Relaxed structures: KClF6

A uniaxial stress strained KClF6 along [11-20]. Positive strain is tensile. Indices refer to the conventional cell of the ordered crystal (R-3). The atoms and the rest of the lattice relaxed, so that the only stress is the imposed one.

KClF6 (R-3), relaxed in PBEsol (our DFT code):
{"group": "R-3", "cell": {"a": 7.566, "c": 7.14}, "sites": [["Cl", "3b", 0, 0, 0.5], ["F", "18f", 0.0782, 0.2182, 0.648], ["K", "3a", 0, 0, 0]]}

KClF6 (R-3), relaxed in r2SCAN+D3(BJ) (our DFT code):
{"group": "R-3", "cell": {"a": 7.34, "c": 7.06}, "sites": [["Cl", "3b", 0, 0, 0.5], ["F", "18f", 0.0643, 0.2217, 0.6498], ["K", "3a", 0, 0, 0]]}

KClF6 (R-3), relaxed in LDA (CP2K):
{"group": "R-3", "cell": {"a": 7.123, "c": 6.897}, "sites": [["Cl", "3b", 0, 0, 0.5], ["F", "18f", 0.0592, 0.2248, 0.6527], ["K", "3a", 0, 0, 0]]}

KClF6 (R-3), +0.75% uniaxial strain along [11-20], relaxed in r2SCAN (our DFT code):
{"group": "P-1", "cell": {"a": 4.883, "b": 4.9, "c": 4.903, "alpha": 99.09, "beta": 98.32, "gamma": 98.36}, "sites": [["Cl", "1h", 0.5, 0.5, 0.5], ["F", "2i", 0.1973, 0.2854, 0.5708], ["F", "2i", 0.2848, 0.5706, 0.1986], ["F", "2i", 0.4279, 0.8034, 0.7169], ["K", "1a", 0, 0, 0]]}

KClF6 (R-3), +0.75% uniaxial strain along [11-20], relaxed in PBEsol (our DFT code):
{"group": "P-1", "cell": {"a": 4.969, "b": 4.985, "c": 4.987, "alpha": 99.69, "beta": 98.79, "gamma": 98.8}, "sites": [["Cl", "1h", 0.5, 0.5, 0.5], ["F", "2i", 0.212, 0.2748, 0.5688], ["F", "2i", 0.2745, 0.5689, 0.2131], ["F", "2i", 0.4288, 0.7891, 0.7276], ["K", "1a", 0, 0, 0]]}

KClF6 (R-3), +0.75% uniaxial strain along [11-20], relaxed in r2SCAN+D3(BJ) (our DFT code):
{"group": "P-1", "cell": {"a": 4.844, "b": 4.86, "c": 4.864, "alpha": 99.01, "beta": 98.27, "gamma": 98.32}, "sites": [["Cl", "1h", 0.5, 0.5, 0.5], ["F", "2i", 0.1934, 0.2863, 0.5713], ["F", "2i", 0.2857, 0.5708, 0.1947], ["F", "2i", 0.4278, 0.8074, 0.7159], ["K", "1a", 0, 0, 0]]}

KClF6 (R-3), +0.75% uniaxial strain along [11-20], relaxed in LDA (CP2K):
{"group": "P-1", "cell": {"a": 4.706, "b": 4.722, "c": 4.727, "alpha": 98.81, "beta": 97.99, "gamma": 98.11}, "sites": [["Cl", "1h", 0.5, 0.5, 0.5], ["F", "2i", 0.1815, 0.2889, 0.5715], ["F", "2i", 0.2885, 0.5715, 0.1837], ["F", "2i", 0.4279, 0.819, 0.7139], ["K", "1a", 0, 0, 0]]}

KClF6 (R-3), +1.5% uniaxial strain along [11-20], relaxed in r2SCAN (our DFT code):
{"group": "P-1", "cell": {"a": 4.881, "b": 4.913, "c": 4.919, "alpha": 99.68, "beta": 98.2, "gamma": 98.23}, "sites": [["Cl", "1h", 0.5, 0.5, 0.5], ["F", "2i", 0.1981, 0.2855, 0.5699], ["F", "2i", 0.2845, 0.5696, 0.2005], ["F", "2i", 0.4273, 0.8034, 0.7189], ["K", "1a", 0, 0, 0]]}

KClF6 (R-3), +1.5% uniaxial strain along [11-20], relaxed in PBEsol (our DFT code):
{"group": "P-1", "cell": {"a": 4.966, "b": 4.998, "c": 5.003, "alpha": 100.33, "beta": 98.64, "gamma": 98.61}, "sites": [["Cl", "1h", 0.5, 0.5, 0.5], ["F", "2i", 0.2127, 0.2752, 0.5675], ["F", "2i", 0.2744, 0.5677, 0.2146], ["F", "2i", 0.4278, 0.7894, 0.7294], ["K", "1a", 0, 0, 0]]}

KClF6 (R-3), +1.5% uniaxial strain along [11-20], relaxed in r2SCAN+D3(BJ) (our DFT code):
{"group": "P-1", "cell": {"a": 4.84, "b": 4.873, "c": 4.88, "alpha": 99.62, "beta": 98.11, "gamma": 98.16}, "sites": [["Cl", "1h", 0.5, 0.5, 0.5], ["F", "2i", 0.1939, 0.2867, 0.5704], ["F", "2i", 0.2857, 0.5698, 0.1963], ["F", "2i", 0.4269, 0.8077, 0.7176], ["K", "1a", 0, 0, 0]]}

KClF6 (R-3), +1.5% uniaxial strain along [11-20], relaxed in LDA (CP2K):
{"group": "P-1", "cell": {"a": 4.71, "b": 4.728, "c": 4.744, "alpha": 99.49, "beta": 97.73, "gamma": 98.09}, "sites": [["Cl", "1h", 0.5, 0.5, 0.5], ["F", "2i", 0.1823, 0.2888, 0.5712], ["F", "2i", 0.2882, 0.5719, 0.1874], ["F", "2i", 0.4293, 0.8193, 0.7183], ["K", "1a", 0, 0, 0]]}

KClF6 (R-3), +2.25% uniaxial strain along [11-20], relaxed in r2SCAN (our DFT code):
{"group": "P-1", "cell": {"a": 4.878, "b": 4.925, "c": 4.938, "alpha": 100.26, "beta": 98.1, "gamma": 98.09}, "sites": [["Cl", "1h", 0.5, 0.5, 0.5], ["F", "2i", 0.1982, 0.2864, 0.5687], ["F", "2i", 0.2847, 0.5687, 0.2019], ["F", "2i", 0.4272, 0.8041, 0.7202], ["K", "1a", 0, 0, 0]]}

KClF6 (R-3), +2.25% uniaxial strain along [11-20], relaxed in PBEsol (our DFT code):
{"group": "P-1", "cell": {"a": 4.965, "b": 5.011, "c": 5.018, "alpha": 100.95, "beta": 98.5, "gamma": 98.43}, "sites": [["Cl", "1h", 0.5, 0.5, 0.5], ["F", "2i", 0.2143, 0.2746, 0.5664], ["F", "2i", 0.2734, 0.5668, 0.217], ["F", "2i", 0.4267, 0.7889, 0.7321], ["K", "1a", 0, 0, 0]]}

KClF6 (R-3), +2.25% uniaxial strain along [11-20], relaxed in r2SCAN+D3(BJ) (our DFT code):
{"group": "P-1", "cell": {"a": 4.839, "b": 4.886, "c": 4.899, "alpha": 100.17, "beta": 98.04, "gamma": 98.06}, "sites": [["Cl", "1h", 0.5, 0.5, 0.5], ["F", "2i", 0.1946, 0.287, 0.5694], ["F", "2i", 0.2852, 0.5689, 0.1982], ["F", "2i", 0.4269, 0.8077, 0.7194], ["K", "1a", 0, 0, 0]]}

KClF6 (R-3), +2.25% uniaxial strain along [11-20], relaxed in LDA (CP2K):
{"group": "P-1", "cell": {"a": 4.708, "b": 4.745, "c": 4.761, "alpha": 99.99, "beta": 97.77, "gamma": 97.87}, "sites": [["Cl", "1h", 0.5, 0.5, 0.5], ["F", "2i", 0.1842, 0.2893, 0.5713], ["F", "2i", 0.2865, 0.5704, 0.1889], ["F", "2i", 0.4286, 0.8193, 0.7192], ["K", "1a", 0, 0, 0]]}

KClF6 (R-3), +2.25% uniaxial strain along [11-20], other dimensions held, relaxed in r2SCAN (our DFT code):
{"group": "P-1", "cell": {"a": 4.887, "b": 4.95, "c": 4.95, "alpha": 99.75, "beta": 98.38, "gamma": 98.38}, "sites": [["Cl", "1h", 0.5, 0.5, 0.5], ["F", "2i", 0.1999, 0.5687, 0.2838], ["F", "2i", 0.2825, 0.2029, 0.5686], ["F", "2i", 0.4267, 0.7196, 0.7998], ["K", "1a", 0, 0, 0]]}

KClF6 (R-3), +2.25% uniaxial strain along [11-20], other dimensions held, relaxed in PBEsol (our DFT code):
{"group": "P-1", "cell": {"a": 4.974, "b": 5.039, "c": 5.039, "alpha": 100.27, "beta": 98.89, "gamma": 98.89}, "sites": [["Cl", "1h", 0.5, 0.5, 0.5], ["F", "2i", 0.216, 0.5662, 0.2716], ["F", "2i", 0.2708, 0.2184, 0.5666], ["F", "2i", 0.4272, 0.731, 0.7836], ["K", "1a", 0, 0, 0]]}

KClF6 (R-3), +2.25% uniaxial strain along [11-20], other dimensions held, relaxed in r2SCAN+D3(BJ) (our DFT code):
{"group": "P-1", "cell": {"a": 4.847, "b": 4.91, "c": 4.91, "alpha": 99.68, "beta": 98.31, "gamma": 98.31}, "sites": [["Cl", "1h", 0.5, 0.5, 0.5], ["F", "2i", 0.1955, 0.5689, 0.2852], ["F", "2i", 0.284, 0.1987, 0.5692], ["F", "2i", 0.4266, 0.7184, 0.804], ["K", "1a", 0, 0, 0]]}

KClF6 (R-3), +2.25% uniaxial strain along [11-20], other dimensions held, relaxed in LDA (CP2K):
{"group": "P-1", "cell": {"a": 4.711, "b": 4.772, "c": 4.772, "alpha": 99.47, "beta": 98.1, "gamma": 98.1}, "sites": [["Cl", "1h", 0.5, 0.5, 0.5], ["F", "2i", 0.1866, 0.5722, 0.2864], ["F", "2i", 0.2822, 0.1901, 0.5695], ["F", "2i", 0.4278, 0.7188, 0.8146], ["K", "1a", 0, 0, 0]]}
